MgCu2Zn3O6 (P31m)

MgCu2Zn3O6 was modelled from MgCd2Zn3O6 (P31m; itself made from ZnO by substitution) by replacing Cd by Cu.

Method
Our DFT code relaxed the cell in r2SCAN, with our DFT code's soft PAW datasets, plane waves to 500 eV, Gaussian smearing of 0.1 eV. A copy was also relaxed with PBEsol (our DFT code) and the machine-learned potential SevenNet-0.

Computing times, on virtual CPUs of a shared AMD EPYC server
Method | k-points | One run
r2SCAN (our DFT code) | 7×7×6 | 2.2 min on 1 CPU
r2SCAN (VASP) | 7×7×6 | not given
PBEsol (our DFT code) | 7×7×6 | 87 s on 1 CPU
MVS (VASP) | 7×7×6 | not given
r2SCAN+D3(BJ) (our DFT code) | 7×7×6 | 76 s on 1 CPU
SevenNet-0 | n/a | under 1 s on 1 CPU
PBEsol+DMFT (w2dynamics) | 6×8×8 | not given
One run is the wall time to compute the 12-atom cell from scratch, at fixed geometry with those k-points, plus any analysis of its bands, orbitals and charges, which differs between methods. DMFT's k-points and times are for primitive cells, which can have fewer atoms, and one run covers its bands and all the iterations of its loop.

r2SCAN often misses the gap of magnetic compounds like this one. Bulk MgCu2Zn3O6 was computed with parallel spins. At its relaxed geometry under PBEsol, the lower of two antiparallel starts ends within 15 meV per magnetic atom, so the true order is left open.

Structure
The crystal is trigonal, P31m (No. 157), with a = 5.537 Å, c = 5.290 Å. Its sites are O 3c (0, 0.6644, 0.877), 2b (1/3, 2/3, 0.380), 1a (0, 0, 0.378); Mg 1a (0, 0, 0.006); Zn 3c (0, 0.6648, 0.503); Cu 2b (1/3, 2/3, 0.999).

Properties
Method | Formation energy (eV/atom) | Spin moment per atom (μB) | Volume per atom (Å³) | Bulk modulus (GPa)
r2SCAN | −1.428 | 0.17 | 11.70 | n/a
PBEsol | −1.270 | 0.16 | 11.65 | n/a
SevenNet-0 | −1.290 | n/a | 12.24 | 128

It has no band gap in r2SCAN, and the states at the Fermi level are mainly Cu d and O p. Local-orbital AM05 in the program SIESTA disagrees on the spin moment per atom, giving 0.00 μB. The hybrid HSE12s in our DFT code has no result, as its electronic state failed the program's own checks. The hybrid HSE06 in our DFT code has no result, as its electronic state failed the program's own checks. Dynamical mean-field theory (PBEsol+DMFT in w2dynamics; U = 9.4 eV and J = 0.98 eV on Cu d; a static U of 8 eV on O p) describes the paramagnet at 600 K. Such results depend on U and J, and a gap is typically 0.6 eV off. The paramagnet is an insulator, whose gap is set by a wide band with few states. It has a gap of about 3.2 eV and unscreened d moments of up to 0.9 μB.

Stability
At 0 K, SevenNet-0 finds no imaginary vibration in a supercell of 24 atoms.